Relaxed structures: Pd5Ag2Bi

In Pd5Ag2Bi, every Bi atom was replaced by As or Sb. Each began in the structure of Pd5Ag2Bi, and the atoms and the lattice relaxed within its symmetry.

Pd5Ag2Bi (I4/mmm), relaxed in PBEsol (VASP):
{"group": "I4/mmm", "cell": {"a": 4.098, "c": 15.349}, "sites": [["Ag", "4e", 0, 0, 0.2492], ["Bi", "2b", 0, 0, 0.5], ["Pd", "2a", 0, 0, 0], ["Pd", "8g", 0, 0.5, 0.1266]]}

Pd5Ag2As (I4/mmm), relaxed in PBEsol (VASP):
{"group": "I4/mmm", "cell": {"a": 4.177, "c": 13.9}, "sites": [["Ag", "4e", 0, 0, 0.2486], ["As", "2b", 0, 0, 0.5], ["Pd", "2a", 0, 0, 0], ["Pd", "8g", 0, 0.5, 0.1157]]}

Pd5Ag2Sb (I4/mmm), relaxed in r2SCAN (VASP):
{"group": "I4/mmm", "cell": {"a": 4.123, "c": 15.194}, "sites": [["Ag", "4e", 0, 0, 0.2492], ["Pd", "2a", 0, 0, 0], ["Pd", "8g", 0, 0.5, 0.1222], ["Sb", "2b", 0, 0, 0.5]]}
